Relaxed structures: Mg2Rh

In Mg2Rh, one Mg atom in 16 was replaced by Li, Ag or Cd. All runs used one cell of 24 atoms, in which the atoms and the lattice relaxed.

Mg2Rh (I4/mcm), relaxed in PBEsol:
{"group": "I4/mcm", "cell": {"a": 6.158, "c": 5.776}, "sites": [["Mg", "8h", 0.1894, 0.3106, 0], ["Rh", "4a", 0, 0, 0.25]]}

Mg2Rh (I4/mcm), relaxed in r2SCAN+SOC:
{"group": "I4/mcm", "cell": {"a": 6.144, "c": 5.846}, "sites": [["Mg", "8h", 0.1914, 0.3086, 0], ["Rh", "4a", 0, 0, 0.25]]}

Mg2Rh (I4/mcm), relaxed in HSE06:
{"group": "I4/mcm", "cell": {"a": 6.105, "c": 5.928}, "sites": [["Mg", "8h", 0.1944, 0.3056, 0], ["Rh", "4a", 0, 0, 0.25]]}

Li substituting for Mg in Mg2Rh (I4/mcm), 1 in 16, relaxed in r2SCAN:
{"group": "Imm2", "cell": {"a": 8.691, "b": 11.619, "c": 8.667}, "sites": [["Li", "2a", 0, 0, 0.6886], ["Mg", "2a", 0, 0, 0.3128], ["Mg", "2b", 0, 0.5, 0.3127], ["Mg", "2b", 0, 0.5, 0.6907], ["Mg", "4c", 0.1859, 0, 0.9992], ["Mg", "4c", 0.1908, 0.5, 0.0001], ["Mg", "4d", 0, 0.2455, 0.8075], ["Mg", "4d", 0, 0.2509, 0.1914], ["Mg", "8e", 0.1918, 0.2504, 0.4995], ["Rh", "8e", 0.2482, 0.3768, 0.2501], ["Rh", "8e", 0.2493, 0.375, 0.7501]]}

Li substituting for Mg in Mg2Rh (I4/mcm), 1 in 16, relaxed in PBEsol:
{"group": "Imm2", "cell": {"a": 8.703, "b": 11.491, "c": 8.682}, "sites": [["Li", "2a", 0, 0, 0.687], ["Mg", "2a", 0, 0, 0.3167], ["Mg", "2b", 0, 0.5, 0.3148], ["Mg", "2b", 0, 0.5, 0.6889], ["Mg", "4c", 0.184, 0, 0.9994], ["Mg", "4c", 0.1887, 0.5, 0.9999], ["Mg", "4d", 0, 0.2453, 0.809], ["Mg", "4d", 0, 0.2509, 0.1893], ["Mg", "8e", 0.1897, 0.2503, 0.4994], ["Rh", "8e", 0.2483, 0.377, 0.25], ["Rh", "8e", 0.2495, 0.375, 0.7499]]}

Li substituting for Mg in Mg2Rh (I4/mcm), 1 in 16, relaxed in r2SCAN+SOC:
{"group": "Imm2", "cell": {"a": 8.684, "b": 11.646, "c": 8.656}, "sites": [["Li", "2a", 0, 0, 0.689], ["Mg", "2a", 0, 0, 0.3125], ["Mg", "2b", 0, 0.5, 0.3122], ["Mg", "2b", 0, 0.5, 0.6911], ["Mg", "4c", 0.1861, 0, 0.9991], ["Mg", "4c", 0.1912, 0.5, 0.0001], ["Mg", "4d", 0, 0.2455, 0.8072], ["Mg", "4d", 0, 0.2509, 0.1919], ["Mg", "8e", 0.1922, 0.2504, 0.4995], ["Rh", "8e", 0.2482, 0.3768, 0.2502], ["Rh", "8e", 0.2493, 0.375, 0.75]]}

Li substituting for Mg in Mg2Rh (I4/mcm), 1 in 16, relaxed in HSE06:
{"group": "Imm2", "cell": {"a": 8.623, "b": 11.822, "c": 8.593}, "sites": [["Li", "2a", 0, 0, 0.691], ["Mg", "2a", 0, 0, 0.3104], ["Mg", "2b", 0, 0.5, 0.3082], ["Mg", "2b", 0, 0.5, 0.6938], ["Mg", "4c", 0.1889, 0, 0.9981], ["Mg", "4c", 0.1948, 0.5, 0.0012], ["Mg", "4d", 0, 0.2458, 0.8048], ["Mg", "4d", 0, 0.2504, 0.1944], ["Mg", "8e", 0.1948, 0.2503, 0.4996], ["Rh", "8e", 0.2478, 0.3756, 0.2503], ["Rh", "8e", 0.2491, 0.3752, 0.75]]}

Ag substituting for Mg in Mg2Rh (I4/mcm), 1 in 16, relaxed in r2SCAN:
{"group": "Imm2", "cell": {"a": 8.759, "b": 11.648, "c": 8.621}, "sites": [["Ag", "2a", 0, 0, 0.6893], ["Mg", "2a", 0, 0, 0.3216], ["Mg", "2b", 0, 0.5, 0.3123], ["Mg", "2b", 0, 0.5, 0.693], ["Mg", "4c", 0.187, 0, 0.9979], ["Mg", "4c", 0.1941, 0.5, 0.0013], ["Mg", "4d", 0, 0.2424, 0.8045], ["Mg", "4d", 0, 0.2472, 0.1907], ["Mg", "8e", 0.1922, 0.2497, 0.4992], ["Rh", "8e", 0.2433, 0.3741, 0.2505], ["Rh", "8e", 0.2485, 0.3753, 0.7491]]}

Ag substituting for Mg in Mg2Rh (I4/mcm), 1 in 16, relaxed in PBEsol:
{"group": "Imm2", "cell": {"a": 8.761, "b": 11.498, "c": 8.64}, "sites": [["Ag", "2a", 0, 0, 0.6861], ["Mg", "2a", 0, 0, 0.3272], ["Mg", "2b", 0, 0.5, 0.3149], ["Mg", "2b", 0, 0.5, 0.6905], ["Mg", "4c", 0.1843, 0, 0.9979], ["Mg", "4c", 0.191, 0.5, 0.0012], ["Mg", "4d", 0, 0.2423, 0.8063], ["Mg", "4d", 0, 0.2475, 0.1877], ["Mg", "8e", 0.1889, 0.2494, 0.4993], ["Rh", "8e", 0.2441, 0.3744, 0.2505], ["Rh", "8e", 0.2489, 0.3754, 0.749]]}

Ag substituting for Mg in Mg2Rh (I4/mcm), 1 in 16, relaxed in r2SCAN+SOC:
{"group": "Imm2", "cell": {"a": 8.755, "b": 11.669, "c": 8.611}, "sites": [["Ag", "2a", 0, 0, 0.6898], ["Mg", "2a", 0, 0, 0.3213], ["Mg", "2b", 0, 0.5, 0.312], ["Mg", "2b", 0, 0.5, 0.6932], ["Mg", "4c", 0.1872, 0, 0.9977], ["Mg", "4c", 0.1945, 0.5, 0.0014], ["Mg", "4d", 0, 0.2424, 0.8041], ["Mg", "4d", 0, 0.2472, 0.1911], ["Mg", "8e", 0.1924, 0.2497, 0.4992], ["Rh", "8e", 0.2432, 0.3741, 0.2505], ["Rh", "8e", 0.2485, 0.3754, 0.749]]}

Ag substituting for Mg in Mg2Rh (I4/mcm), 1 in 16, relaxed in HSE06:
{"group": "Imm2", "cell": {"a": 8.692, "b": 11.854, "c": 8.545}, "sites": [["Ag", "2a", 0, 0, 0.6892], ["Mg", "2a", 0, 0, 0.3166], ["Mg", "2b", 0, 0.5, 0.3102], ["Mg", "2b", 0, 0.5, 0.6956], ["Mg", "4c", 0.1896, 0, 0.9966], ["Mg", "4c", 0.1972, 0.5, 0.0024], ["Mg", "4d", 0, 0.2412, 0.8019], ["Mg", "4d", 0, 0.2458, 0.1936], ["Mg", "8e", 0.1949, 0.249, 0.4996], ["Rh", "8e", 0.2407, 0.3732, 0.2513], ["Rh", "8e", 0.2478, 0.3756, 0.7489]]}

Cd substituting for Mg in Mg2Rh (I4/mcm), 1 in 16, relaxed in r2SCAN:
{"group": "Imm2", "cell": {"a": 8.747, "b": 11.722, "c": 8.666}, "sites": [["Cd", "2a", 0, 0, 0.6927], ["Mg", "2a", 0, 0, 0.3106], ["Mg", "2b", 0, 0.5, 0.3077], ["Mg", "2b", 0, 0.5, 0.6936], ["Mg", "4c", 0.1933, 0.5, 0.0004], ["Mg", "4c", 0.1939, 0, 0.9996], ["Mg", "4d", 0, 0.2481, 0.1925], ["Mg", "4d", 0, 0.2486, 0.8062], ["Mg", "8e", 0.1931, 0.2503, 0.4996], ["Rh", "8e", 0.2464, 0.3735, 0.2501], ["Rh", "8e", 0.2495, 0.3752, 0.7498]]}

Cd substituting for Mg in Mg2Rh (I4/mcm), 1 in 16, relaxed in PBEsol:
{"group": "Imm2", "cell": {"a": 8.747, "b": 11.578, "c": 8.681}, "sites": [["Cd", "2a", 0, 0, 0.6896], ["Mg", "2a", 0, 0, 0.3153], ["Mg", "2b", 0, 0.5, 0.3106], ["Mg", "2b", 0, 0.5, 0.6908], ["Mg", "4c", 0.1902, 0, 0.9994], ["Mg", "4c", 0.1907, 0.5, 0.0005], ["Mg", "4d", 0, 0.2482, 0.1894], ["Mg", "4d", 0, 0.2484, 0.8087], ["Mg", "8e", 0.1899, 0.2501, 0.4996], ["Rh", "8e", 0.2468, 0.3736, 0.2501], ["Rh", "8e", 0.2496, 0.3753, 0.7497]]}

Cd substituting for Mg in Mg2Rh (I4/mcm), 1 in 16, relaxed in r2SCAN+SOC:
{"group": "Imm2", "cell": {"a": 8.742, "b": 11.731, "c": 8.665}, "sites": [["Cd", "2a", 0, 0, 0.6932], ["Mg", "2a", 0, 0, 0.3105], ["Mg", "2b", 0, 0.5, 0.3077], ["Mg", "2b", 0, 0.5, 0.6938], ["Mg", "4c", 0.1936, 0.5, 0.0005], ["Mg", "4c", 0.194, 0, 0.9996], ["Mg", "4d", 0, 0.248, 0.1924], ["Mg", "4d", 0, 0.2486, 0.8061], ["Mg", "8e", 0.1932, 0.2503, 0.4996], ["Rh", "8e", 0.2463, 0.3735, 0.2501], ["Rh", "8e", 0.2495, 0.3752, 0.7498]]}

Cd substituting for Mg in Mg2Rh (I4/mcm), 1 in 16, relaxed in HSE06:
{"group": "Imm2", "cell": {"a": 8.688, "b": 11.877, "c": 8.609}, "sites": [["Cd", "2a", 0, 0, 0.6933], ["Mg", "2a", 0, 0, 0.3077], ["Mg", "2b", 0, 0.5, 0.3063], ["Mg", "2b", 0, 0.5, 0.6959], ["Mg", "4c", 0.1954, 0.5, 0.0006], ["Mg", "4c", 0.1956, 0, 0.9992], ["Mg", "4d", 0, 0.2474, 0.1947], ["Mg", "4d", 0, 0.2479, 0.8039], ["Mg", "8e", 0.1952, 0.2499, 0.4999], ["Rh", "8e", 0.2448, 0.3734, 0.2504], ["Rh", "8e", 0.2493, 0.3753, 0.7497]]}
